Relaxed structures: GeSe2

Biaxial strain was applied to a sheet of GeSe2 in its plane. Positive strain is tensile. Only the atoms relaxed in the strained cells.

A sheet of GeSe2, relaxed in PBEsol (Quantum ESPRESSO):
3
Lattice="3.5599 0 0 -1.7799 3.0829 0 0 0 16.0353" pbc="T T F"
Se 0 2.055 6.505
Ge 0 0 8.018
Se 1.78 1.028 9.53

A sheet of GeSe2, relaxed in PBE+D3(BJ) (VASP):
3
Lattice="3.5901 0 0 -1.7951 3.1091 0 0 0 16.0353" pbc="T T F"
Se 0 2.073 6.493
Ge 0 0 8.018
Se 1.795 1.036 9.542

A sheet of GeSe2, relaxed in r2SCAN (GPAW):
3
Lattice="3.5962 0 0 -1.7981 3.1144 0 0 0 16.0353" pbc="T T F"
Se 0 2.076 6.529
Ge 0 0 8.018
Se 1.798 1.038 9.506

A sheet of GeSe2, relaxed in PBE+D3 (CP2K):
3
Lattice="3.6278 0 0 -1.8139 3.1418 0 0 0 16.0353" pbc="T T F"
Se 0 2.095 6.486
Ge 0 0 8.018
Se 1.814 1.047 9.549

A sheet of GeSe2, +0.8% biaxial strain in its plane, relaxed in PBEsol (Quantum ESPRESSO):
3
Lattice="3.5887 0 0 -1.7943 3.1079 0 0 0 16.0353" pbc="T T F"
Se 0 2.072 6.513
Ge 0 0 8.018
Se 1.794 1.036 9.522

A sheet of GeSe2, +1.6% biaxial strain in its plane, relaxed in PBEsol (Quantum ESPRESSO):
3
Lattice="3.6172 0 0 -1.8086 3.1325 0 0 0 16.0353" pbc="T T F"
Se 0 2.088 6.521
Ge 0 0 8.018
Se 1.809 1.044 9.514

A sheet of GeSe2, +3.2% biaxial strain in its plane, relaxed in PBEsol (Quantum ESPRESSO):
3
Lattice="3.6741 0 0 -1.8371 3.1819 0 0 0 16.0353" pbc="T T F"
Se 0 2.121 6.537
Ge 0 0 8.018
Se 1.837 1.061 9.498

A sheet of GeSe2, +3.2% biaxial strain in its plane, relaxed in PBE+D3(BJ) (VASP):
3
Lattice="3.7051 0 0 -1.8526 3.2087 0 0 0 16.0353" pbc="T T F"
Se 0 2.139 6.524
Ge 0 0 8.018
Se 1.853 1.07 9.511

A sheet of GeSe2, +3.2% biaxial strain in its plane, relaxed in r2SCAN (GPAW):
3
Lattice="3.7104 0 0 -1.8552 3.2133 0 0 0 16.0353" pbc="T T F"
Se 0 2.142 6.556
Ge 0 0 8.018
Se 1.855 1.071 9.479

A sheet of GeSe2, +3.2% biaxial strain in its plane, relaxed in PBE+D3 (CP2K):
3
Lattice="3.7441 0 0 -1.8721 3.2425 0 0 0 16.0353" pbc="T T F"
Se 0 2.162 6.514
Ge 0 0 8.018
Se 1.872 1.081 9.521
